Relaxed structures: GeBiSbTe4

In a sheet of GeBiSbTe4, every Te atom was replaced by S or Se. Each began in the structure of GeBiSbTe4, and the atoms and the in-plane lattice relaxed within its symmetry.

A sheet of GeBiSbTe4, relaxed in PBE (Quantum ESPRESSO):
14
Lattice="7.5214 0 0 0 4.3299 0 0 0 23.9523" pbc="T T F"
Te 1.94 1.082 6.486
Te 5.588 3.247 6.47
Sb 3.166 3.247 8.142
Bi 6.888 1.082 8.257
Te 4.377 1.082 10.265
Te 0.644 3.247 10.298
Ge 5.674 3.247 11.837
Ge 1.848 1.082 12.115
Te 6.877 1.082 13.654
Te 3.145 3.247 13.687
Bi 0.633 3.247 15.695
Sb 4.355 1.082 15.81
Te 1.934 1.082 17.482
Te 5.582 3.247 17.467

A sheet of GeBiSbS4, relaxed in PBE (Quantum ESPRESSO):
14
Lattice="7.1607 0 0 0 3.938 0 0 0 22.6948" pbc="T T F"
S 1.929 0.984 6.5
S 5.133 2.953 6.459
Sb 3.021 2.953 7.815
Bi 6.498 0.984 7.935
S 0.365 2.953 9.742
S 4.404 0.984 9.763
Ge 5.476 2.953 11.072
Ge 1.685 0.984 11.623
S 2.757 2.953 12.932
S 6.796 0.984 12.952
Bi 0.663 2.953 14.76
Sb 4.14 0.984 14.88
S 2.028 0.984 16.236
S 5.232 2.953 16.195

A sheet of GeBiSbSe4, relaxed in PBE (Quantum ESPRESSO):
14
Lattice="7.1779 0 0 0 4.0866 0 0 0 23.1938" pbc="T T F"
Se 1.9 1.022 6.439
Se 5.296 3.065 6.424
Sb 3.056 3.065 7.896
Bi 6.578 1.022 8.073
Se 4.273 1.022 9.95
Se 0.538 3.065 9.973
Ge 5.46 3.065 11.349
Ge 1.718 1.022 11.845
Se 6.64 1.022 13.221
Se 2.905 3.065 13.243
Bi 0.6 3.065 15.121
Sb 4.122 1.022 15.298
Se 1.882 1.022 16.77
Se 5.278 3.065 16.755
